Crystal record: Mn4Co4CN (P4/mmm)

This crystal was modelled from Mn4Co4CO (P4/mmm; itself made from Fe4N by substitution) by replacing O by N.

The geometry is from PBEsol (420 eV cutoff) under symmetry constraints. Single-point runs followed with r2SCAN.

Computing times, on virtual CPUs of a shared Intel Xeon (Granite Rapids) server
Method | k-points | One run
PBEsol | 8×8×4 | 1.7 min on 2 CPUs
r2SCAN | 8×8×4 | 4.5 min on 1 CPU
One run is the wall time to compute the 10-atom cell from scratch, at fixed geometry with those k-points, plus any analysis of its bands, orbitals and charges, which differs between methods.

The density of states is a broadened average over interpolated bands, and can be 20% or more from the value at the Fermi level itself. The formation energy's elemental references include diamond-cubic C and antiferromagnetic fcc Mn. The spins were started parallel, and another order may lie lower.

Property | Method and value
Formation energy (eV/atom) | PBEsol gives −0.004
Spin moment per atom (μB) | PBEsol gives 1.38, r2SCAN gives 1.88
Volume per atom (Å³) | PBEsol gives 10.22
Density of states at E_F (states/eV per atom) | PBEsol gives 1.15, r2SCAN gives 0.71

It has no band gap in PBEsol, and the states at the Fermi level are mainly Mn d and Co d.

The crystal is tetragonal (P4/mmm). Its primitive cell in POSCAR format:
Mn4Co4CN
1.0
3.6825 0 0
0 3.6825 0
0 0 7.5364
C N Mn Co
1 1 4 4
Direct
0.5 0.5 0.5
0.5 0.5 0
0.5 0.5 0.7472
0.5 0 0
0 0.5 0
0.5 0.5 0.2528
0 0 0.7468
0.5 0 0.5
0 0.5 0.5
0 0 0.2532